Relaxed structures: LuAgSi

In LuAgSi, every Lu atom was replaced by Sc, Y or Er. Each began in the structure of LuAgSi, and the atoms and the lattice relaxed within its symmetry.

LuAgSi (P-62m), relaxed in rev-vdW-DF2 (CP2K):
{"group": "P-62m", "cell": {"a": 6.91, "c": 4.118}, "sites": [["Ag", "3f", 0, 0.2509, 0], ["Lu", "3g", 0, 0.5791, 0.5], ["Si", "1b", 0, 0, 0.5], ["Si", "2c", "1/3", "2/3", 0]]}

ScAgSi (P-62m), relaxed in PBEsol (VASP):
{"group": "P-62m", "cell": {"a": 6.691, "c": 3.982}, "sites": [["Ag", "3f", 0, 0.2522, 0], ["Sc", "3g", 0, 0.5794, 0.5], ["Si", "1b", 0, 0, 0.5], ["Si", "2c", "1/3", "2/3", 0]]}

ScAgSi (P-62m), relaxed in rev-vdW-DF2 (CP2K):
{"group": "P-62m", "cell": {"a": 6.794, "c": 4.001}, "sites": [["Ag", "3f", 0, 0.2537, 0], ["Sc", "3g", 0, 0.5814, 0.5], ["Si", "1b", 0, 0, 0.5], ["Si", "2c", "1/3", "2/3", 0]]}

YAgSi (P-62m), relaxed in rev-vdW-DF2 (CP2K):
{"group": "P-62m", "cell": {"a": 7.057, "c": 4.178}, "sites": [["Ag", "3f", 0, 0.2503, 0], ["Si", "1b", 0, 0, 0.5], ["Si", "2c", "1/3", "2/3", 0], ["Y", "3g", 0, 0.5828, 0.5]]}

YAgSi (P-62m), held on the lattice of LuAgSi, relaxed in r2SCAN (VASP):
{"group": "P-62m", "cell": {"a": 6.909, "c": 4.119}, "sites": [["Ag", "3f", 0, 0.249, 0], ["Si", "1b", 0, 0, 0.5], ["Si", "2c", "1/3", "2/3", 0], ["Y", "3g", 0, 0.5815, 0.5]]}

YAgSi (P-62m), held on the lattice of LuAgSi, relaxed in PBEsol (VASP):
{"group": "P-62m", "cell": {"a": 6.828, "c": 4.09}, "sites": [["Ag", "3f", 0, 0.2483, 0], ["Si", "1b", 0, 0, 0.5], ["Si", "2c", "1/3", "2/3", 0], ["Y", "3g", 0, 0.5804, 0.5]]}

YAgSi (P-62m), held on the lattice of LuAgSi, relaxed in rev-vdW-DF2 (CP2K):
{"group": "P-62m", "cell": {"a": 6.909, "c": 4.118}, "sites": [["Ag", "3f", 0, 0.2495, 0], ["Si", "1b", 0, 0, 0.5], ["Si", "2c", "1/3", "2/3", 0], ["Y", "3g", 0, 0.5815, 0.5]]}
